Relaxed structures: CoNi3Si4

Biaxial strain was applied to CoNi3Si4 in the (001) plane. Positive strain is tensile. Indices refer to the conventional cell of the ordered crystal (Pmc21). The atoms and the rest of the lattice relaxed, so that the only stress is the imposed one.

CoNi3Si4 (Pmc21), relaxed in PBE (VASP):
{"group": "Pmc2_1", "cell": {"a": 3.239, "b": 11.457, "c": 5.218}, "sites": [["Co", "2b", 0.5, 0.471, 0.4939], ["Ni", "2a", 0, 0.2204, 0.005], ["Ni", "2a", 0, 0.2796, 0.5065], ["Ni", "2b", 0.5, 0.0303, 0.9918], ["Si", "2a", 0, 0.0874, 0.6793], ["Si", "2a", 0, 0.418, 0.1857], ["Si", "2b", 0.5, 0.1647, 0.3165], ["Si", "2b", 0.5, 0.3417, 0.8213]]}

CoNi3Si4 (Pmc21), +0.8% biaxial strain in the (001) plane, relaxed in PBE (VASP):
{"group": "Pmc2_1", "cell": {"a": 3.263, "b": 11.55, "c": 5.178}, "sites": [["Co", "2b", 0.5, 0.4716, 0.494], ["Ni", "2a", 0, 0.2211, 0.0048], ["Ni", "2a", 0, 0.2793, 0.5062], ["Ni", "2b", 0.5, 0.0296, 0.9921], ["Si", "2a", 0, 0.0875, 0.6795], ["Si", "2a", 0, 0.4186, 0.1862], ["Si", "2b", 0.5, 0.1651, 0.316], ["Si", "2b", 0.5, 0.3418, 0.8213]]}

CoNi3Si4 (Pmc21), +1.6% biaxial strain in the (001) plane, relaxed in PBE (VASP):
{"group": "Pmc2_1", "cell": {"a": 3.289, "b": 11.641, "c": 5.136}, "sites": [["Co", "2b", 0.5, 0.4724, 0.4941], ["Ni", "2a", 0, 0.2218, 0.0047], ["Ni", "2a", 0, 0.279, 0.506], ["Ni", "2b", 0.5, 0.0289, 0.9924], ["Si", "2a", 0, 0.0876, 0.6798], ["Si", "2a", 0, 0.4191, 0.1866], ["Si", "2b", 0.5, 0.1656, 0.3155], ["Si", "2b", 0.5, 0.3418, 0.821]]}

CoNi3Si4 (Pmc21), +2.4% biaxial strain in the (001) plane, relaxed in PBE (VASP):
{"group": "Pmc2_1", "cell": {"a": 3.315, "b": 11.733, "c": 5.101}, "sites": [["Co", "2b", 0.5, 0.4733, 0.4942], ["Ni", "2a", 0, 0.2224, 0.0046], ["Ni", "2a", 0, 0.2786, 0.5057], ["Ni", "2b", 0.5, 0.0282, 0.9926], ["Si", "2a", 0, 0.0874, 0.6803], ["Si", "2a", 0, 0.4195, 0.1872], ["Si", "2b", 0.5, 0.1657, 0.315], ["Si", "2b", 0.5, 0.3417, 0.8203]]}

CoNi3Si4 (Pmc21), +2.4% biaxial strain in the (001) plane, other dimensions held, relaxed in PBE (VASP):
{"group": "Pmc2_1", "cell": {"a": 3.315, "b": 11.733, "c": 5.22}, "sites": [["Co", "2b", 0.5, 0.4727, 0.4953], ["Ni", "2a", 0, 0.2222, 0.0035], ["Ni", "2a", 0, 0.2786, 0.5046], ["Ni", "2b", 0.5, 0.0284, 0.9935], ["Si", "2a", 0, 0.0879, 0.6811], ["Si", "2a", 0, 0.419, 0.1879], ["Si", "2b", 0.5, 0.1653, 0.3141], ["Si", "2b", 0.5, 0.3422, 0.82]]}
